Relaxed structures: CdNiC2O6

In CdNiC2O6, every Ni atom was replaced by Mg or Fe. Each began in the structure of CdNiC2O6, and the atoms and the lattice relaxed within its symmetry.

CdNiC2O6 (R-3), spin-polarized, relaxed in r2SCAN:
{"group": "R-3", "cell": {"a": 4.757, "c": 15.515}, "sites": [["C", "6c", 0, 0, 0.2431], ["Cd", "3a", 0, 0, 0], ["Ni", "3b", 0, 0, 0.5], ["O", "18f", 0.0261, 0.2823, 0.2441]]}

CdNiC2O6 (R-3), spin-polarized, relaxed in PBEsol:
{"group": "R-3", "cell": {"a": 4.745, "c": 15.401}, "sites": [["C", "6c", 0, 0, 0.2428], ["Cd", "3a", 0, 0, 0], ["Ni", "3b", 0, 0, 0.5], ["O", "18f", 0.0263, 0.7423, 0.2438]]}

CdMgC2O6 (R-3), relaxed in r2SCAN:
{"group": "R-3", "cell": {"a": 4.787, "c": 15.567}, "sites": [["C", "6c", 0, 0, 0.2448], ["Cd", "3a", 0, 0, 0], ["Mg", "3b", 0, 0, 0.5], ["O", "18f", 0.0286, 0.7471, 0.2452]]}

CdFeC2O6 (R-3), spin-polarized, relaxed in r2SCAN:
{"group": "R-3", "cell": {"a": 4.813, "c": 15.715}, "sites": [["C", "6c", 0, 0, 0.2455], ["Cd", "3a", 0, 0, 0], ["Fe", "3b", 0, 0, 0.5], ["O", "18f", 0.021, 0.2772, 0.246]]}
